Cu2ZnSnSe2S2 (C2)

Cu2ZnSnSe2S2 was built from Cu2ZnSnS4 (I-4) by making a 1 + 1 superlattice of S and Se (001) planes.

How was it computed?
The geometry is from PBEsol (VASP, 500 eV cutoff) under symmetry constraints. Single-point runs followed with MS2 (GPAW). Values from the machine-learned potential PET-MAD-S 1.6 follow a separate relaxation.

Computing times, on virtual CPUs of a shared server
Method | k-points | One run
PBEsol (VASP) | 5×5×5 | not given
MS2 (GPAW) | 5×5×5 | 7.2 min on 8 CPUs
PET-MAD-S 1.6 | n/a | under 1 s on 1 CPU
One run is the wall time to compute the 8-atom cell from scratch, at fixed geometry with those k-points, plus any analysis of its bands, orbitals and charges, which differs between methods.

The formation energy's elemental references include the S8 molecule.

Where are the atoms?
The crystal is monoclinic (C2). Its primitive cell in fractional coordinates:
a, b, c = 5.509, 5.519, 6.773 Å; α, β, γ = 65.83°, 114.12°, 90.27°
Se 0.9063 0.1077 0.2596
Se 0.3533 0.6327 0.2596
S 0.627 0.8937 0.7388
S 0.1118 0.3675 0.7388
Cu 0.9848 0.0152 0.9697
Cu 0.2633 0.2367 0.5266
Zn 0.7554 0.7446 0.5108
Sn 0.4981 0.5019 0.9961

Zn has 2 S at 2.35 and 2 Se at 2.44 Å; Cu has 2 S at 2.26 and 2 Se at 2.40 to 2.41 Å; Sn has 2 S at 2.48 and 2 Se at 2.56 Å.

What is known of its stability?
At 0 K, PET-MAD-S 1.6 finds no imaginary vibration in a supercell of 64 atoms.

What does the calculation predict?
Band gap (eV): PBEsol gives 0.00, MS2 gives 0.12
Formation energy (eV/atom): PBEsol gives −0.423, PET-MAD-S 1.6 gives −0.535
Volume per atom (Å³): PBEsol gives 21.02, PET-MAD-S 1.6 gives 21.46
Bulk modulus (GPa): PET-MAD-S 1.6 gives 66

It has no band gap in PBEsol.